Relaxed structures from a DFT study of Ta on B's site in BP (F-43m)

They can include metastable forms and reference structures, such as a clean host or a free molecule. Learned potentials proposed many of the starting structures, and made any amorphous part.

A periodic cell (B63P64Ta, charge +1, atomic moments summing to 0.6 μB), relaxed in r2SCAN:
128
Lattice="-9.0723 0 9.0723 0 9.0723 9.0723 -9.0723 9.0723 0" pbc="T T T"
B -2.272 2.279 0.022
B -4.519 4.514 0.006
Ta -8.834 8.852 0.232
B -2.33 0.02 2.338
B -4.539 2.266 2.274
B -0.026 2.364 2.347
B -2.276 4.549 2.276
B -4.544 6.802 2.268
B -6.804 9.073 2.273
P -3.404 3.405 3.404
P -5.674 5.67 3.401
P -7.961 7.936 3.408
P -10.204 10.213 3.421
B -6.8 2.266 4.534
B -4.537 4.534 4.537
B -0.007 4.539 4.543
B -6.806 6.801 4.532
B -2.273 6.802 4.534
B -13.604 9.075 4.539
B -9.077 9.071 4.545
B -4.533 9.064 4.541
B -11.343 11.343 4.544
B -6.806 11.339 4.545
B -9.068 4.511 4.558
B -11.339 6.79 4.553
P -5.67 3.405 5.67
P -7.94 5.673 5.669
P -3.403 5.67 5.67
P -10.208 7.935 5.678
P -5.673 7.938 5.67
P -12.472 10.207 5.673
P -7.938 10.204 5.676
P -10.205 12.475 5.673
B -6.733 0.022 6.739
B -0.016 6.731 6.733
B -9.053 2.279 6.803
B -11.331 4.525 6.816
B -6.797 4.548 6.799
B -13.597 6.791 6.809
B -9.069 6.803 6.808
B -4.538 6.802 6.801
B -11.34 9.069 6.807
B -6.803 9.068 6.808
B -2.264 9.051 6.809
B -13.601 11.343 6.803
B -9.074 11.334 6.806
B -4.524 11.328 6.816
B -11.342 13.601 6.803
B -6.799 13.586 6.804
P -7.931 3.432 7.932
P -10.204 5.674 7.942
P -5.667 5.676 7.94
P -12.47 7.936 7.939
P -7.937 7.938 7.941
P -3.411 7.933 7.943
P -14.725 10.213 7.942
P -10.206 10.204 7.941
P -5.668 10.202 7.943
P -12.472 12.475 7.941
P -7.936 12.462 7.939
P -10.206 14.724 7.941
B -6.725 2.365 9.047
B -9.069 4.546 9.078
B -4.529 4.54 9.068
B -2.336 6.733 9.06
B -11.34 6.803 9.077
B -6.801 6.804 9.075
B -13.604 9.071 9.07
B -9.071 9.069 9.075
B -4.536 9.066 9.079
B -11.341 11.334 9.072
B -6.802 11.332 9.077
B -9.077 13.588 9.07
B -6.766 15.812 9.059
P -10.215 3.432 10.216
P -12.478 5.674 10.206
P -7.935 5.679 10.211
P -14.743 7.94 10.187
P -10.206 7.939 10.209
P -5.67 7.937 10.212
P -12.472 10.204 10.209
P -7.937 10.202 10.209
P -3.409 10.208 10.213
P -14.698 12.523 10.21
P -10.208 12.462 10.211
P -5.669 12.47 10.208
P -12.503 14.703 10.213
P -7.951 14.719 10.201
P -16.833 10.544 10.385
P -10.474 16.803 10.421
B -6.799 4.548 11.347
B -9.072 6.804 11.344
B -11.34 9.068 11.343
B -6.801 9.068 11.344
B -13.603 11.338 11.341
B -9.069 11.332 11.344
B -11.343 13.585 11.349
B -6.803 13.602 11.344
B -13.61 15.87 11.346
B -9.092 15.805 11.392
P -10.207 5.676 12.478
P -12.478 7.939 12.472
P -7.935 7.937 12.476
P -14.734 10.211 12.486
P -10.204 10.202 12.478
P -5.669 10.205 12.477
P -17.009 12.522 12.52
P -12.472 12.461 12.489
P -7.939 12.47 12.478
P -14.736 14.742 12.482
P -10.211 14.691 12.519
P -12.502 17.005 12.516
B -9.068 9.066 13.609
B -11.331 11.327 13.622
B -13.604 13.6 13.616
B -15.873 15.871 13.607
P -10.205 7.933 14.733
P -7.934 10.209 14.735
P -14.73 12.462 14.748
P -17.007 14.702 14.712
P -14.7 17.006 14.713
P -12.468 10.197 14.751
P -10.197 12.469 14.754
P -12.467 14.728 14.754
P -16.797 16.803 16.73
P -10.22 10.258 17.001
P -12.467 12.47 17.022
P -14.707 14.695 17.01

A periodic cell (B63P64Ta, charge +1, atomic moments summing to 0.6 μB), relaxed in r2SCAN:
128
Lattice="-9.0723 0 9.0723 0 9.0723 9.0723 -9.0723 9.0723 0" pbc="T T T"
B -2.315 2.304 0.025
B -4.531 4.531 0.014
B -6.75 6.76 0.024
B -4.538 2.266 2.277
B -6.799 4.532 2.275
B -2.265 4.531 2.276
B -9.053 6.758 2.329
B -4.526 6.796 2.277
B -11.401 9.077 2.34
B -6.736 9.059 2.343
B -9.083 11.379 2.333
P -3.399 3.397 3.409
P -5.666 5.665 3.409
P -7.929 7.936 3.432
P -10.207 10.199 3.43
B -6.798 2.267 4.534
B -9.061 4.532 4.542
B -4.532 4.531 4.543
B -2.267 6.796 4.535
B -13.603 9.073 4.541
B -4.531 9.062 4.544
B -9.075 13.602 4.542
B -11.337 6.799 4.552
B -6.797 6.795 4.551
B -9.069 9.067 4.555
B -11.34 11.339 4.55
B -6.799 11.335 4.553
P -5.667 3.396 5.676
P -7.934 5.664 5.68
P -3.398 5.666 5.676
P -10.202 7.931 5.684
P -5.667 7.933 5.68
P -12.469 10.201 5.679
P -7.934 10.202 5.684
P -10.203 12.47 5.68
B -15.808 9.076 6.741
B -2.324 9.058 6.747
B -9.053 2.305 6.755
B -11.334 4.53 6.812
B -6.799 4.53 6.81
B -13.597 6.799 6.809
B -9.067 6.796 6.814
B -4.537 6.796 6.809
B -0.01 6.751 6.75
B -11.334 9.068 6.813
B -6.802 9.066 6.814
B -13.599 11.338 6.808
B -9.069 11.337 6.814
B -4.538 11.334 6.811
B -11.337 13.604 6.81
B -6.801 13.602 6.812
P -7.936 3.402 7.944
P -10.201 5.664 7.945
P -5.669 5.665 7.944
P -12.464 7.931 7.945
P -7.935 7.932 7.946
P -3.416 7.936 7.94
P -14.721 10.197 7.938
P -10.201 10.202 7.946
P -5.672 10.203 7.945
P -12.467 12.47 7.944
P -7.935 12.47 7.945
P -10.2 14.731 7.944
B -9.068 4.53 9.079
B -11.334 6.797 9.079
B -6.803 6.797 9.078
B -2.316 6.757 9.062
Ta -18.119 9.061 9.079
B -13.595 9.067 9.078
B -9.068 9.067 9.078
B -4.542 9.067 9.079
B -11.334 11.337 9.078
B -6.802 11.337 9.08
B -15.822 11.374 9.063
B -13.604 13.603 9.072
B -9.068 13.603 9.078
P -10.2 3.403 10.214
P -12.467 5.664 10.213
P -7.935 5.664 10.211
P -14.719 7.938 10.219
P -10.201 7.932 10.211
P -5.672 7.932 10.212
P -12.465 10.203 10.212
P -7.936 10.202 10.211
P -3.416 10.198 10.219
P -14.712 12.491 10.212
P -10.202 12.47 10.212
P -5.669 12.47 10.213
P -12.497 14.714 10.212
P -7.936 14.732 10.212
P -16.809 10.382 10.42
P -10.404 16.827 10.413
B -9.069 6.797 11.343
B -11.334 9.066 11.344
B -6.802 9.069 11.344
B -13.597 11.334 11.348
B -9.067 11.337 11.344
B -15.875 13.604 11.345
B -11.335 13.602 11.346
B -13.612 15.872 11.347
P -10.202 5.665 12.477
P -12.468 7.934 12.478
P -7.934 7.932 12.473
P -14.705 10.202 12.516
P -10.202 10.203 12.473
P -5.668 10.202 12.478
P -17.007 12.493 12.511
P -12.47 12.471 12.479
P -7.934 12.471 12.476
P -14.739 14.734 12.479
P -10.202 14.716 12.509
P -12.503 17.004 12.515
B -9.068 9.067 13.603
B -11.336 11.335 13.607
B -13.604 13.603 13.615
B -15.872 15.871 13.604
P -10.206 7.935 14.727
P -12.501 10.201 14.716
P -7.929 10.2 14.727
P -10.2 12.492 14.72
P -17.007 14.711 14.717
P -14.704 17.004 14.712
P -14.739 12.471 14.751
P -12.469 14.733 14.751
P -10.395 10.379 16.823
P -16.804 16.818 16.803
P -12.496 12.491 17.018
P -14.711 14.715 17.018

A periodic cell (B26P27Ta, charge +1, atomic moments summing to 0.6 μB), relaxed in r2SCAN:
54
Lattice="-6.8043 0 6.8043 0 6.8043 6.8043 -6.8043 6.8043 0" pbc="T T T"
B -2.277 2.278 0
Ta -6.803 6.805 0.21
B -2.325 0.016 2.318
B -0.007 2.317 2.313
B -6.795 4.493 2.313
B -4.477 6.795 2.318
P -3.401 3.405 3.383
P -5.676 5.682 3.395
P -7.93 7.932 3.395
B -2.265 2.269 4.524
B -9.07 4.541 4.537
B -4.537 4.54 4.524
B -6.803 6.807 4.537
B -4.537 9.073 4.537
P -5.677 3.409 5.647
P -3.407 5.68 5.646
P -10.199 7.934 5.646
P -7.93 10.205 5.647
P -7.937 5.672 5.662
P -5.669 7.941 5.662
B -4.499 2.306 6.752
B -11.328 4.531 6.804
B -6.801 4.536 6.796
B -2.303 4.503 6.752
B -9.072 6.809 6.796
B -4.534 6.805 6.796
B -6.805 9.078 6.796
P -7.929 3.404 7.922
P -10.2 5.678 7.923
P -5.67 5.673 7.919
P -7.936 7.941 7.919
P -3.406 7.936 7.923
P -10.205 10.209 7.911
P -5.677 10.21 7.922
P -12.221 8.179 8.145
P -8.191 12.238 8.145
B -9.071 4.534 9.057
B -4.542 4.543 9.063
B -6.803 6.807 9.056
B -9.065 9.071 9.063
B -4.535 9.08 9.057
P -7.939 5.668 10.173
P -10.184 7.935 10.213
P -5.667 7.946 10.173
P -12.479 10.224 10.21
P -7.932 10.194 10.21
P -10.227 12.483 10.213
B -6.815 4.518 11.297
B -9.09 6.79 11.297
B -4.516 6.824 11.297
B -6.791 9.096 11.297
P -8.031 8.03 12.291
P -12.379 12.387 12.29
P -10.205 10.209 12.461

A periodic cell (B26P27Ta, atomic moments summing to 1.2 μB), relaxed in r2SCAN:
54
Lattice="-6.8043 0 6.8043 0 6.8043 6.8043 -6.8043 6.8043 0" pbc="T T T"
Ta -6.801 6.79 0.128
B -2.304 0.014 2.31
B -0.004 2.311 2.311
B -6.786 4.485 2.314
B -4.487 6.786 2.312
P -3.397 3.4 3.396
P -5.669 5.672 3.4
P -7.927 7.934 3.398
B -6.801 2.291 4.51
B -9.066 4.537 4.536
B -4.534 4.535 4.54
B -11.31 6.806 4.511
B -6.799 6.803 4.538
B -2.291 6.797 4.508
B -9.063 9.068 4.54
B -4.533 9.069 4.537
P -5.673 3.401 5.664
P -7.934 5.669 5.663
P -3.4 5.673 5.664
P -10.199 7.931 5.663
P -5.664 7.936 5.663
P -7.924 10.204 5.663
B -4.499 2.299 6.784
B -6.799 4.537 6.805
B -2.295 4.5 6.784
B -9.067 6.802 6.805
B -4.532 6.802 6.805
B -6.799 9.068 6.804
P -7.932 3.402 7.924
P -10.197 5.667 7.925
P -5.666 5.67 7.932
P -7.932 7.934 7.931
P -3.4 7.937 7.924
P -10.203 10.204 7.914
P -5.664 10.2 7.925
P -12.261 8.14 8.137
P -8.142 12.26 8.142
B -9.064 4.535 9.071
B -4.534 4.539 9.072
B -6.799 6.802 9.072
B -9.064 9.066 9.071
B -4.532 9.068 9.072
P -7.931 5.668 10.198
P -10.19 7.921 10.208
P -5.667 7.935 10.198
P -12.484 10.217 10.207
P -7.92 10.19 10.209
P -10.212 12.491 10.208
B -13.599 11.314 11.315
P -8.078 8.074 12.311
P -12.324 12.333 12.317
P -10.2 10.204 12.469
B -9.102 9.106 13.595
B -11.298 11.301 13.598

A periodic cell (B26P27Ta, charge +2), relaxed in HSE06:
54
Lattice="-6.8043 0 6.8043 0 6.8043 6.8043 -6.8043 6.8043 0" pbc="T T T"
B -4.564 4.568 0.003
Ta -0.465 0.48 0.519
B -6.75 4.452 2.314
B -4.449 6.747 2.319
P -3.387 3.389 3.375
P -5.657 5.658 3.392
P -7.904 7.909 3.398
B -6.761 2.304 4.461
B -2.254 2.258 4.504
B -9.063 4.536 4.529
B -4.521 4.52 4.518
B -6.779 6.783 4.532
B -2.303 6.757 4.461
B -4.565 0.014 4.559
P -5.663 3.404 5.642
P -3.404 5.662 5.641
P -10.175 7.922 5.635
P -7.916 10.179 5.634
P -7.927 5.663 5.65
P -5.659 7.93 5.651
B -4.46 2.316 6.732
B -2.312 4.462 6.731
B -6.783 4.535 6.781
B -9.054 6.797 6.791
B -4.53 6.786 6.781
B -6.794 9.056 6.791
P -7.913 3.409 7.897
P -10.177 5.653 7.909
P -5.662 5.666 7.915
P -7.925 7.928 7.915
P -3.405 7.918 7.897
P -10.2 10.205 7.926
P -5.651 10.181 7.909
P -12.123 8.106 8.102
P -8.101 12.129 8.092
B -9.059 4.515 9.059
B -4.536 4.541 9.063
B -6.793 6.797 9.052
B -13.577 9.091 9.085
B -9.054 9.058 9.058
B -4.513 9.062 9.058
B -9.084 13.585 9.081
P -7.921 5.655 10.168
P -10.191 7.933 10.199
P -5.653 7.927 10.169
P -12.462 10.241 10.225
P -7.927 10.195 10.196
P -10.236 12.468 10.224
B -11.338 9.068 11.335
B -6.811 4.571 11.364
P -8.081 8.079 12.16
P -10.234 10.239 12.449
P -12.563 12.574 12.54
B -9.093 9.096 13.567

A periodic cell (B26P27Ta, charge +1, net moment 1 μB), relaxed in HSE06:
54
Lattice="-6.8043 0 6.8043 0 6.8043 6.8043 -6.8043 6.8043 0" pbc="T T T"
Ta -0.603 0.567 0.555
B -4.496 2.256 2.246
B -6.744 4.439 2.325
B -4.454 6.763 2.322
P -3.379 3.388 3.377
P -5.648 5.653 3.395
P -7.906 7.911 3.41
B -9.066 4.541 4.531
B -4.511 4.52 4.531
B -6.776 6.78 4.535
B -9.059 9.061 4.519
B -4.582 0.011 4.575
P -5.652 3.392 5.649
P -3.387 5.661 5.65
P -10.188 7.928 5.649
P -7.921 10.19 5.649
P -7.927 5.663 5.655
P -5.658 7.931 5.654
B -4.471 2.306 6.774
B -6.776 4.532 6.78
B -2.299 4.476 6.774
B -11.395 4.596 6.8
B -9.057 6.799 6.795
B -4.526 6.783 6.78
B -6.792 9.058 6.796
P -7.908 3.406 7.889
P -10.188 5.659 7.915
P -5.658 5.663 7.916
P -7.928 7.932 7.92
P -3.394 7.909 7.886
P -10.202 10.209 7.932
P -5.645 10.184 7.913
P -12.185 8.051 8.084
P -8.042 12.151 8.11
B -9.058 4.513 9.051
B -4.536 4.542 9.074
B -6.792 6.799 9.05
B -13.572 9.096 9.103
B -9.057 9.063 9.066
B -9.087 13.566 9.105
P -7.925 5.658 10.169
P -10.198 7.935 10.199
P -5.645 7.929 10.163
P -12.473 10.249 10.231
P -7.921 10.198 10.198
P -10.246 12.478 10.238
B -6.753 9.111 11.247
B -9.106 6.772 11.262
B -11.342 9.076 11.336
B -6.812 4.584 11.377
P -8.076 8.108 12.122
P -10.251 10.26 12.452
P -12.605 12.61 12.572
B -9.099 9.112 13.52

A periodic cell (B26P27Ta, charge -1, net moment 1 μB), relaxed in HSE06:
54
Lattice="-6.8043 0 6.8043 0 6.8043 6.8043 -6.8043 6.8043 0" pbc="T T T"
Ta -6.8 6.803 0.024
B -0.007 2.284 2.288
B -6.785 4.523 2.288
P -3.396 3.404 3.387
P -5.663 5.685 3.384
P -7.934 7.927 3.384
B -4.53 4.548 4.532
B -6.798 6.806 4.528
B -9.067 9.064 4.532
P -5.668 3.399 5.653
P -7.932 5.668 5.651
P -3.392 5.683 5.65
P -10.205 7.929 5.651
P -5.664 7.944 5.651
P -7.928 10.213 5.653
B -4.501 2.293 6.783
B -6.798 4.532 6.794
B -2.292 4.514 6.782
B -9.064 6.805 6.793
B -4.532 6.807 6.793
B -6.798 9.08 6.794
P -7.93 3.39 7.91
P -10.196 5.674 7.916
P -5.666 5.669 7.92
P -7.931 7.943 7.92
P -3.4 7.938 7.915
P -10.201 10.208 7.893
P -5.666 10.221 7.91
P -12.289 8.095 8.099
P -8.115 12.319 8.102
B -9.059 4.536 9.059
B -4.536 4.533 9.059
B -11.28 6.806 9.11
B -6.798 6.806 9.062
B -2.317 6.807 9.111
B -9.061 9.08 9.059
B -4.537 9.076 9.06
P -7.928 5.673 10.19
P -10.18 7.929 10.196
P -5.669 7.939 10.19
P -12.49 10.199 10.178
P -7.91 10.218 10.178
P -10.221 12.488 10.197
B -6.796 4.495 11.287
B -9.087 6.814 11.306
B -4.51 6.798 11.306
B -11.335 9.074 11.325
B -6.801 9.117 11.288
B -9.066 11.342 11.326
P -8.076 8.119 12.293
P -12.323 12.296 12.291
P -10.2 10.208 12.46
B -9.113 9.107 13.583
B -11.287 11.309 13.584

A periodic cell (B26P27Ta, charge -2), relaxed in HSE06:
54
Lattice="-6.8043 0 6.8043 0 6.8043 6.8043 -6.8043 6.8043 0" pbc="T T T"
B -6.797 4.501 2.308
B -9.085 6.797 2.304
B -4.508 6.799 2.304
B -6.794 9.095 2.308
P -3.394 3.396 3.398
P -5.668 5.668 3.397
P -7.925 7.929 3.396
B -4.532 4.536 4.547
B -6.796 6.798 4.539
B -9.061 9.06 4.546
P -5.669 3.388 5.661
P -7.933 5.664 5.662
P -3.381 5.671 5.663
P -10.211 7.926 5.663
P -5.66 7.932 5.662
P -7.923 10.208 5.661
B -6.797 4.525 6.806
B -9.073 6.798 6.806
B -4.519 6.799 6.806
B -11.316 9.087 6.806
B -6.795 9.071 6.806
B -9.081 11.313 6.806
P -7.926 3.385 7.924
P -10.213 5.668 7.924
P -5.66 5.664 7.932
P -7.933 7.933 7.932
P -3.379 7.927 7.924
P -10.198 10.2 7.899
P -5.666 10.21 7.925
P -12.344 8.065 8.087
P -8.054 12.333 8.088
B -9.064 4.532 9.071
B -6.796 6.798 9.078
B -9.066 9.066 9.069
B -4.528 9.063 9.071
B -11.33 11.334 9.069
P -7.927 5.667 10.204
P -10.2 7.913 10.19
P -5.665 7.929 10.204
P -12.481 10.202 10.19
P -7.915 10.198 10.19
P -10.197 12.487 10.19
B -9.101 6.808 11.303
B -11.331 9.067 11.335
B -6.803 9.108 11.301
B -13.593 11.293 11.301
B -9.065 11.333 11.336
B -11.296 13.593 11.304
P -8.1 8.111 12.286
P -12.295 12.288 12.287
P -10.198 10.2 12.475
Ta -6.797 6.796 13.56
B -9.102 9.107 13.591
B -11.294 11.293 13.591

A periodic cell (B26P27Ta, charge +2), relaxed in DD-RSH-CAM:
54
Lattice="-6.8043 0 6.8043 0 6.8043 6.8043 -6.8043 6.8043 0" pbc="T T T"
Ta -0.466 0.483 0.522
B -4.513 2.258 2.254
B -6.748 4.452 2.315
B -4.448 6.746 2.319
P -3.387 3.389 3.374
P -5.658 5.658 3.392
P -7.903 7.909 3.398
B -6.76 2.303 4.46
B -2.254 2.258 4.504
B -9.063 4.536 4.528
B -4.522 4.52 4.519
B -6.779 6.783 4.533
B -2.302 6.756 4.461
B -4.566 0.014 4.559
P -5.664 3.404 5.642
P -7.927 5.662 5.65
P -3.404 5.663 5.641
P -10.175 7.921 5.634
P -7.915 10.178 5.633
P -5.659 7.93 5.651
B -4.459 2.316 6.73
B -2.312 4.461 6.728
B -6.783 4.535 6.781
B -11.369 4.568 6.806
B -9.053 6.796 6.791
B -4.53 6.786 6.781
B -6.793 9.055 6.791
P -7.913 3.409 7.897
P -10.177 5.653 7.908
P -5.661 5.666 7.915
P -7.925 7.927 7.914
P -3.405 7.918 7.897
P -10.2 10.204 7.926
P -5.651 10.181 7.908
P -12.121 8.108 8.103
P -8.103 12.127 8.094
B -9.059 4.515 9.059
B -4.536 4.541 9.063
B -6.793 6.797 9.052
B -13.578 9.092 9.086
B -9.054 9.058 9.058
B -9.085 13.587 9.082
P -7.92 5.655 10.168
P -10.191 7.933 10.199
P -5.653 7.926 10.168
P -12.461 10.242 10.225
P -7.927 10.194 10.196
P -10.236 12.467 10.224
B -11.337 9.067 11.335
B -6.811 4.571 11.365
P -8.082 8.079 12.16
P -10.234 10.239 12.448
P -12.566 12.576 12.541
B -9.093 9.097 13.568

A periodic cell (B26P27Ta, charge +1, net moment 1 μB), relaxed in DD-RSH-CAM:
54
Lattice="-6.8043 0 6.8043 0 6.8043 6.8043 -6.8043 6.8043 0" pbc="T T T"
Ta -0.603 0.57 0.559
B -4.496 2.256 2.246
B -6.743 4.44 2.324
B -4.454 6.761 2.323
P -3.379 3.387 3.377
P -5.649 5.653 3.395
P -7.906 7.911 3.411
B -9.066 4.541 4.531
B -4.511 4.519 4.531
B -6.776 6.78 4.536
B -9.059 9.062 4.519
B -4.583 0.011 4.575
P -5.653 3.392 5.648
P -3.387 5.661 5.649
P -10.188 7.927 5.648
P -7.92 10.189 5.647
P -7.927 5.663 5.655
P -5.657 7.931 5.654
B -4.471 2.307 6.772
B -6.776 4.532 6.78
B -2.299 4.475 6.772
B -9.057 6.799 6.795
B -4.526 6.782 6.78
B -6.792 9.058 6.796
P -7.908 3.406 7.888
P -10.188 5.658 7.913
P -5.657 5.663 7.915
P -7.928 7.931 7.919
P -3.394 7.909 7.885
P -10.202 10.209 7.932
P -5.645 10.184 7.912
P -12.182 8.053 8.087
P -8.044 12.15 8.109
B -9.059 4.512 9.052
B -4.536 4.543 9.074
B -6.791 6.798 9.05
B -13.573 9.097 9.105
B -9.056 9.063 9.066
B -9.088 13.568 9.107
P -7.924 5.657 10.168
P -10.198 7.935 10.2
P -5.644 7.929 10.162
P -12.472 10.25 10.232
P -7.921 10.198 10.198
P -10.246 12.477 10.238
B -6.752 9.109 11.247
B -9.105 6.769 11.261
B -11.342 9.076 11.337
B -6.812 4.585 11.378
P -8.076 8.106 12.12
P -10.251 10.259 12.452
P -12.608 12.613 12.574
B -9.099 9.111 13.521
B -11.396 11.4 13.603

A periodic cell (B26P27Ta, charge -1, net moment 1 μB), relaxed in DD-RSH-CAM:
54
Lattice="-6.8043 0 6.8043 0 6.8043 6.8043 -6.8043 6.8043 0" pbc="T T T"
Ta -6.8 6.803 0.025
B -0.008 2.285 2.288
B -6.784 4.523 2.288
P -3.396 3.404 3.387
P -5.664 5.685 3.384
P -7.933 7.927 3.384
B -4.53 4.548 4.532
B -6.798 6.806 4.529
B -9.067 9.064 4.532
P -5.669 3.4 5.653
P -7.931 5.668 5.65
P -3.392 5.683 5.65
P -10.204 7.929 5.65
P -5.665 7.944 5.65
P -7.928 10.212 5.653
B -4.501 2.293 6.782
B -6.799 4.533 6.795
B -2.292 4.514 6.781
B -9.064 6.805 6.794
B -4.533 6.807 6.794
B -6.798 9.079 6.795
P -7.93 3.391 7.909
P -10.196 5.673 7.914
P -5.666 5.67 7.92
P -7.931 7.943 7.92
P -3.4 7.939 7.914
P -10.201 10.208 7.893
P -5.666 10.221 7.909
P -12.288 8.096 8.101
P -8.116 12.317 8.104
B -9.059 4.536 9.06
B -4.536 4.533 9.059
B -11.281 6.803 9.11
B -6.798 6.806 9.063
B -2.316 6.809 9.11
B -9.061 9.079 9.059
B -4.537 9.077 9.06
P -7.927 5.672 10.19
P -10.179 7.928 10.196
P -5.67 7.94 10.19
P -12.491 10.199 10.178
P -7.909 10.217 10.178
P -10.221 12.488 10.197
B -6.796 4.495 11.289
B -9.086 6.813 11.307
B -4.51 6.8 11.308
B -11.335 9.074 11.325
B -6.8 9.117 11.289
B -9.066 11.342 11.325
P -8.077 8.119 12.292
P -12.322 12.296 12.29
P -10.2 10.208 12.458
B -9.114 9.108 13.583
B -11.286 11.309 13.583

A periodic cell (B26P27Ta, charge -2), relaxed in DD-RSH-CAM:
54
Lattice="-6.8043 0 6.8043 0 6.8043 6.8043 -6.8043 6.8043 0" pbc="T T T"
B -6.797 4.501 2.308
B -9.085 6.797 2.304
B -4.508 6.799 2.304
B -6.794 9.095 2.308
P -3.394 3.396 3.398
P -5.668 5.668 3.397
P -7.925 7.929 3.396
B -4.532 4.536 4.547
B -6.796 6.798 4.539
B -9.061 9.06 4.546
P -5.669 3.388 5.661
P -7.933 5.664 5.662
P -3.381 5.671 5.663
P -10.211 7.926 5.663
P -5.66 7.932 5.662
P -7.923 10.208 5.661
B -6.797 4.525 6.806
B -9.073 6.798 6.806
B -4.519 6.799 6.806
B -11.316 9.087 6.806
B -6.795 9.071 6.806
B -9.081 11.313 6.806
P -7.926 3.385 7.924
P -10.213 5.668 7.924
P -5.66 5.664 7.932
P -7.933 7.933 7.932
P -3.379 7.927 7.924
P -10.198 10.2 7.899
P -5.666 10.21 7.925
P -12.344 8.065 8.087
P -8.054 12.333 8.088
B -9.064 4.532 9.071
B -6.796 6.798 9.078
B -9.066 9.066 9.069
B -4.528 9.063 9.071
B -11.33 11.334 9.069
P -7.927 5.667 10.204
P -10.2 7.913 10.19
P -5.665 7.929 10.204
P -12.481 10.202 10.19
P -7.915 10.198 10.19
P -10.197 12.487 10.19
B -9.101 6.808 11.303
B -11.331 9.067 11.335
B -6.803 9.108 11.301
B -13.593 11.293 11.301
B -9.065 11.333 11.336
B -11.296 13.593 11.304
P -8.1 8.111 12.286
P -12.295 12.288 12.287
P -10.198 10.2 12.475
Ta -6.797 6.796 13.56
B -9.102 9.107 13.591
B -11.294 11.293 13.591

A periodic cell (B26P27Ta, net moment 2 μB), relaxed in HSE06:
54
Lattice="-6.8043 0 6.8043 0 6.8043 6.8043 -6.8043 6.8043 0" pbc="T T T"
Ta -6.804 6.788 0.136
B -2.306 0.015 2.312
B -0.004 2.312 2.311
B -6.785 4.484 2.315
B -4.485 6.785 2.313
P -3.397 3.4 3.395
P -5.669 5.672 3.399
P -7.926 7.934 3.397
B -6.8 2.291 4.51
B -9.065 4.537 4.536
B -4.534 4.535 4.54
B -11.311 6.806 4.511
B -6.798 6.802 4.538
B -2.29 6.797 4.508
B -9.063 9.068 4.54
B -4.533 9.069 4.536
P -5.673 3.401 5.663
P -7.933 5.669 5.663
P -3.4 5.674 5.662
P -10.199 7.931 5.662
P -5.664 7.936 5.663
P -7.924 10.204 5.662
B -4.499 2.299 6.783
B -6.799 4.536 6.805
B -2.296 4.499 6.782
B -9.066 6.802 6.805
B -4.532 6.802 6.805
B -6.799 9.068 6.804
P -7.932 3.402 7.924
P -10.197 5.666 7.924
P -5.666 5.67 7.931
P -7.932 7.934 7.93
P -3.4 7.938 7.923
P -10.203 10.204 7.914
P -5.664 10.2 7.924
P -12.259 8.142 8.139
P -8.148 12.254 8.148
B -9.064 4.534 9.071
B -4.534 4.539 9.072
B -6.799 6.802 9.072
B -9.064 9.066 9.07
B -4.533 9.068 9.071
P -7.93 5.668 10.198
P -10.189 7.923 10.208
P -5.667 7.935 10.198
P -12.483 10.218 10.207
P -7.92 10.19 10.209
P -10.213 12.491 10.209
B -13.6 11.314 11.315
P -8.079 8.076 12.311
P -12.325 12.332 12.318
P -10.2 10.204 12.468
B -9.102 9.107 13.595
B -11.297 11.3 13.597

A periodic cell (B26P27Ta, net moment 2 μB), relaxed in DD-RSH-CAM:
54
Lattice="-6.8043 0 6.8043 0 6.8043 6.8043 -6.8043 6.8043 0" pbc="T T T"
Ta -6.807 6.787 0.144
B -2.306 0.017 2.312
B -0.005 2.313 2.312
B -6.783 4.484 2.315
B -4.485 6.784 2.313
P -3.397 3.4 3.394
P -5.669 5.672 3.398
P -7.926 7.934 3.397
B -6.799 2.29 4.511
B -9.065 4.537 4.536
B -4.534 4.535 4.54
B -11.312 6.807 4.512
B -6.798 6.803 4.538
B -2.289 6.797 4.508
B -9.063 9.068 4.54
B -4.533 9.069 4.536
P -5.673 3.401 5.662
P -7.933 5.669 5.662
P -3.4 5.674 5.661
P -10.199 7.931 5.662
P -5.664 7.936 5.662
P -7.923 10.204 5.661
B -4.499 2.299 6.781
B -6.799 4.537 6.805
B -2.296 4.499 6.78
B -9.066 6.802 6.805
B -4.532 6.802 6.805
B -6.799 9.068 6.804
P -7.932 3.402 7.923
P -10.197 5.666 7.924
P -5.666 5.67 7.93
P -7.932 7.934 7.93
P -3.4 7.938 7.922
P -10.203 10.204 7.914
P -5.664 10.2 7.923
P -12.257 8.145 8.14
P -8.153 12.25 8.151
B -9.064 4.535 9.071
B -4.534 4.54 9.072
B -6.799 6.802 9.072
B -9.063 9.066 9.07
B -4.532 9.068 9.072
P -7.93 5.668 10.197
P -10.189 7.922 10.208
P -5.667 7.935 10.197
P -12.483 10.219 10.207
P -7.919 10.189 10.209
P -10.214 12.491 10.209
B -13.6 11.315 11.316
P -8.077 8.074 12.312
P -12.327 12.335 12.319
P -10.2 10.204 12.467
B -9.102 9.107 13.594
B -11.298 11.301 13.596
